Computed properties of Y2ScTiO6 (R-3)

This crystal was derived from Y2ScAlO6 (R-3; itself made from LaAlO3 by substitution) by replacing Al by Ti.

Method
VASP relaxed the cell in r2SCAN, with PBE PAW potentials (O, Sc_sv, Ti_sv, Y_sv), a 520 eV cutoff, Gaussian smearing of 0.02 eV. That geometry also served for G0W0@HSE06 (VASP). A copy was also relaxed with PBEsol (VASP).

Computing times, on virtual CPUs of a shared AMD EPYC server
Method | k-points | One run
r2SCAN (VASP) | 6×6×6 | not given
PBEsol (VASP) | 6×6×6 | not given
mBJ (VASP) | 6×6×6 | not given
HSE06 (Quantum ESPRESSO) | 3×3×3 | 16 min on 16 CPUs
B1WC (VASP) | 3×3×3 | not given
G0W0@HSE06 (VASP) | 3×3×3 | not given
G0W0+BSE (VASP) | 5×5×5 | not given
One run is the wall time to compute the 10-atom cell from scratch, at fixed geometry with those k-points, plus any analysis of its bands, orbitals and charges, which differs between methods. The time of a method with +BSE in its name includes its semilocal bands and screening, but not the run whose gap it borrows.

The G0W0@HSE06 gap is rough, as its basis and k-mesh aren't fully converged. The spins were started parallel, and another order may lie lower.

Structure
The crystal is trigonal (R-3). Its primitive cell in POSCAR format:
Y2ScTiO6
1.0
2.8176 1.6268 4.4728
-2.8176 1.6268 4.4728
0 -3.2535 4.4728
O Ti Sc Y
6 1 1 2
Direct
0.8639 0.2289 0.6449
0.2289 0.6449 0.8639
0.6449 0.8639 0.2289
0.1361 0.7711 0.3551
0.3551 0.1361 0.7711
0.7711 0.3551 0.1361
0 0 0
0.5 0.5 0.5
0.2243 0.2243 0.2243
0.7757 0.7757 0.7757

Properties
Property | Method and value
Band gap (eV) | r2SCAN gives 0.61, G0W0@HSE06 gives 2.62, PBEsol gives 0.00
Formation energy (eV/atom) | r2SCAN gives −3.664, PBEsol gives −3.429
Spin moment per atom (μB) | r2SCAN gives 0.10, PBEsol gives 0.10
Volume per atom (Å³) | r2SCAN gives 12.30, PBEsol gives 12.09

In r2SCAN the valence edge is mainly Ti d; the conduction edge is mainly Ti d. Excitons were added by the Bethe-Salpeter equation (G0W0+BSE, in VASP), on r2SCAN bands moved rigidly to the gap of G0W0@HSE06. In tests, such excitons' binding energies lay 10 to 90% above those of published calculations. The ions are held still. In a polar crystal their screening weakens the real binding, at times severalfold if it is well under 1 eV. In a magnet the binding energy is rough, and excitons that flip a spin are left out. Too narrow a borrowed gap puts the excitons too low by as much, and an index too high. In G0W0+BSE, the lowest direct exciton's binding energy is 2.06 eV and the lowest bright exciton's energy is 2.49 eV. The binding energy counts from the smallest direct gap, and that exciton is dark or weak.

Stability
At 0 K, the machine-learned potential SevenNet-l3i5+D3(BJ) finds no imaginary vibration in a supercell of 80 atoms.